Relaxed structures: La2YAlO6

The amount of N in La2YAlO6 was varied, by putting it in place of one O atom in cells of 20 and 10 atoms. In each cell the atoms and the lattice relaxed.

La2YAlO6 (R-3), relaxed in PBE (Quantum ESPRESSO):
{"group": "R-3", "cell": {"a": 5.802, "c": 13.748}, "sites": [["Al", "3a", 0, 0, 0], ["La", "6c", 0, 0, 0.2407], ["O", "18f", 0.032, 0.6044, 0.7484], ["Y", "3b", 0, 0, 0.5]]}

N substituting for O in La2YAlO6 (R-3), 8.33% N, spin-polarized, relaxed in PBE (Quantum ESPRESSO):
20
Lattice="-2.9162 5.0656 -0.0725 2.8842 5.0469 -0.0297 -2.9729 1.7886 -9.2382" pbc="T T T"
Al -5.851 6.836 -9.286
O -4.742 5.562 -8.26
O -1.562 6.455 -8.067
La -2.919 8.451 -8.054
O -2.393 3.215 -8.029
Y -2.945 5.109 -6.979
La -0.075 6.813 -5.961
O -3.489 6.976 -5.846
O -1.423 8.825 -5.826
O -1.141 4.665 -5.714
Al -0.068 3.426 -4.653
O -1.914 7.27 -3.589
O -1.61 3.105 -3.513
O 0.461 4.926 -3.474
La -2.958 5.106 -3.432
Y -0.089 6.81 -2.393
La -0.089 3.422 -1.381
O -0.601 8.704 -1.298
O -1.332 5.426 -1.176
N 1.762 6.281 -1.076

N substituting for O in La2YAlO6 (R-3), 16.7% N, spin-polarized, relaxed in PBE (Quantum ESPRESSO):
10
Lattice="2.8963 1.5361 4.5891 -2.9062 1.6123 4.5673 0.06 -3.5029 4.7081" pbc="T T T"
La -0.002 -0.016 3.269
Al -2.895 1.596 4.575
O -1.856 0.305 5.708
O 1.307 1.113 5.651
O 0.524 -2.113 5.975
Y -0.007 -0.156 6.898
O -0.483 1.774 7.916
N 1.873 -0.664 8.219
O -1.176 -1.471 8.309
La 0.033 -0.353 10.437

N substituting for O in La2YAlO6 (R-3), 16.7% N, spin-polarized, relaxed in r2SCAN (VASP):
10
Lattice="2.8494 1.5168 4.5728 -2.8653 1.5988 4.5526 0.0614 -3.4964 4.7024" pbc="T T T"
La 0.015 0.011 3.334
Al -2.849 1.574 4.57
O 1.232 1.006 5.495
O -1.831 0.297 5.674
O 0.444 -2.16 6.018
Y -0.012 -0.166 6.88
O -0.399 1.789 7.836
N 1.857 -0.664 8.208
O -1.141 -1.417 8.365
La 0.025 -0.385 10.398
